Relaxed structures: CdPb3Sn2S6

Hydrostatic pressure was applied to CdPb3Sn2S6. The atoms and the lattice relaxed at each pressure.

CdPb3Sn2S6 (Pm), relaxed in SOGGA (VASP):
{"group": "Pm", "cell": {"a": 5.813, "b": 4.038, "c": 12.148, "beta": 90.12}, "sites": [["Cd", "1b", 0.7358, 0.5, 0.1684], ["Pb", "1a", 0.2476, 0, 0.6688], ["Pb", "1a", 0.2496, 0, 0.3281], ["Pb", "1b", 0.7504, 0.5, 0.8388], ["S", "1a", 0.7488, 0, 0.6603], ["S", "1a", 0.7549, 0, 0.3166], ["S", "1a", 0.7777, 0, 0.019], ["S", "1b", 0.2223, 0.5, 0.4989], ["S", "1b", 0.2451, 0.5, 0.8395], ["S", "1b", 0.2632, 0.5, 0.1608], ["Sn", "1a", 0.2469, 0, 0.006], ["Sn", "1b", 0.7577, 0.5, 0.4948]]}

CdPb3Sn2S6 (Pm), relaxed in BLYP (SIESTA):
{"group": "Pm", "cell": {"a": 6.227, "b": 4.251, "c": 13.031, "beta": 90.35}, "sites": [["Cd", "1b", 0.7066, 0.5, 0.181], ["Pb", "1a", 0.2236, 0, 0.3312], ["Pb", "1a", 0.255, 0, 0.6726], ["Pb", "1b", 0.7731, 0.5, 0.8512], ["S", "1a", 0.7529, 0, 0.656], ["S", "1a", 0.7651, 0, 0.3017], ["S", "1a", 0.7968, 0, 0.0091], ["S", "1b", 0.1968, 0.5, 0.4933], ["S", "1b", 0.2442, 0.5, 0.8281], ["S", "1b", 0.2795, 0.5, 0.1555], ["Sn", "1a", 0.2442, 0, 0.0103], ["Sn", "1b", 0.7623, 0.5, 0.51]]}

CdPb3Sn2S6 (Pm), at 1.5 GPa, relaxed in PBEsol (our DFT code):
{"group": "Pm", "cell": {"a": 5.781, "b": 4.024, "c": 12.139, "beta": 90.35}, "sites": [["Cd", "1b", 0.7417, 0.5, 0.1681], ["Pb", "1a", 0.2493, 0, 0.6696], ["Pb", "1a", 0.2513, 0, 0.329], ["Pb", "1b", 0.7505, 0.5, 0.8389], ["S", "1a", 0.7491, 0, 0.6586], ["S", "1a", 0.7541, 0, 0.315], ["S", "1a", 0.764, 0, 0.0169], ["S", "1b", 0.2307, 0.5, 0.4999], ["S", "1b", 0.2485, 0.5, 0.841], ["S", "1b", 0.2575, 0.5, 0.1615], ["Sn", "1a", 0.2471, 0, 0.0068], ["Sn", "1b", 0.7562, 0.5, 0.4949]]}

CdPb3Sn2S6 (Pm), at 1.5 GPa, relaxed in r2SCAN (our DFT code):
{"group": "Pm", "cell": {"a": 5.968, "b": 4.048, "c": 12.243, "beta": 92.41}, "sites": [["Cd", "1b", 0.7477, 0.5, 0.1685], ["Pb", "1a", 0.2268, 0, 0.67], ["Pb", "1a", 0.2679, 0, 0.3345], ["Pb", "1b", 0.749, 0.5, 0.8395], ["S", "1a", 0.7289, 0, 0.6543], ["S", "1a", 0.8111, 0, 0.0167], ["S", "1a", 0.8126, 0, 0.3072], ["S", "1b", 0.1619, 0.5, 0.5033], ["S", "1b", 0.2097, 0.5, 0.8397], ["S", "1b", 0.2957, 0.5, 0.1664], ["Sn", "1a", 0.2507, 0, 0.0088], ["Sn", "1b", 0.7379, 0.5, 0.4911]]}

CdPb3Sn2S6 (Pm), at 1.5 GPa, relaxed in BLYP (SIESTA):
{"group": "Pm", "cell": {"a": 6.082, "b": 4.209, "c": 12.736, "beta": 90.33}, "sites": [["Cd", "1b", 0.7204, 0.5, 0.1738], ["Pb", "1a", 0.2427, 0, 0.3292], ["Pb", "1a", 0.2537, 0, 0.6702], ["Pb", "1b", 0.7553, 0.5, 0.8451], ["S", "1a", 0.7514, 0, 0.6578], ["S", "1a", 0.759, 0, 0.309], ["S", "1a", 0.7759, 0, 0.0132], ["S", "1b", 0.2159, 0.5, 0.4976], ["S", "1b", 0.2503, 0.5, 0.8351], ["S", "1b", 0.2698, 0.5, 0.1598], ["Sn", "1a", 0.2424, 0, 0.0076], ["Sn", "1b", 0.7632, 0.5, 0.5016]]}

CdPb3Sn2S6 (Pm), at 3 GPa, relaxed in PBEsol (our DFT code):
{"group": "Pm", "cell": {"a": 5.73, "b": 3.993, "c": 12.068, "beta": 90.12}, "sites": [["Cd", "1b", 0.7564, 0.5, 0.1678], ["Pb", "1a", 0.2503, 0, 0.6696], ["Pb", "1a", 0.2524, 0, 0.3293], ["Pb", "1b", 0.7505, 0.5, 0.8383], ["S", "1a", 0.7457, 0, 0.0164], ["S", "1a", 0.7491, 0, 0.658], ["S", "1a", 0.7514, 0, 0.3158], ["S", "1b", 0.2417, 0.5, 0.5002], ["S", "1b", 0.2487, 0.5, 0.842], ["S", "1b", 0.2496, 0.5, 0.1616], ["Sn", "1a", 0.2517, 0, 0.0065], ["Sn", "1b", 0.7526, 0.5, 0.4943]]}

CdPb3Sn2S6 (Pm), at 3 GPa, relaxed in BLYP (SIESTA):
{"group": "Pm", "cell": {"a": 6.0, "b": 4.172, "c": 12.579, "beta": 90.24}, "sites": [["Cd", "1b", 0.7321, 0.5, 0.1695], ["Pb", "1a", 0.2494, 0, 0.329], ["Pb", "1a", 0.2519, 0, 0.6693], ["Pb", "1b", 0.7522, 0.5, 0.8413], ["S", "1a", 0.7499, 0, 0.6598], ["S", "1a", 0.7548, 0, 0.3139], ["S", "1a", 0.7669, 0, 0.0162], ["S", "1b", 0.2244, 0.5, 0.4985], ["S", "1b", 0.2484, 0.5, 0.8372], ["S", "1b", 0.2632, 0.5, 0.1613], ["Sn", "1a", 0.2463, 0, 0.007], ["Sn", "1b", 0.7606, 0.5, 0.4971]]}

CdPb3Sn2S6 (Pm), at 6 GPa, relaxed in PBEsol (our DFT code):
{"group": "Pm", "cell": {"a": 5.654, "b": 3.943, "c": 11.93, "beta": 90.01}, "sites": [["Cd", "1b", 0.7502, 0.5, 0.1672], ["Pb", "1a", 0.25, 0, 0.6702], ["Pb", "1a", 0.2501, 0, 0.3299], ["Pb", "1b", 0.75, 0.5, 0.8372], ["S", "1a", 0.7499, 0, 0.016], ["S", "1a", 0.75, 0, 0.6573], ["S", "1a", 0.7501, 0, 0.3164], ["S", "1b", 0.2499, 0.5, 0.5009], ["S", "1b", 0.2499, 0.5, 0.8433], ["S", "1b", 0.2501, 0.5, 0.162], ["Sn", "1a", 0.25, 0, 0.0065], ["Sn", "1b", 0.75, 0.5, 0.4932]]}

CdPb3Sn2S6 (Pm), at 6 GPa, relaxed in SOGGA (VASP):
{"group": "Pm", "cell": {"a": 5.627, "b": 3.928, "c": 11.875, "beta": 90.03}, "sites": [["Cd", "1b", 0.7503, 0.5, 0.1666], ["Pb", "1a", 0.2499, 0, 0.6708], ["Pb", "1a", 0.2502, 0, 0.3304], ["Pb", "1b", 0.7499, 0.5, 0.8362], ["S", "1a", 0.7499, 0, 0.6565], ["S", "1a", 0.75, 0, 0.0151], ["S", "1a", 0.7502, 0, 0.3166], ["S", "1b", 0.2495, 0.5, 0.5017], ["S", "1b", 0.2497, 0.5, 0.8445], ["S", "1b", 0.2501, 0.5, 0.1623], ["Sn", "1a", 0.2501, 0, 0.0067], ["Sn", "1b", 0.7504, 0.5, 0.4925]]}
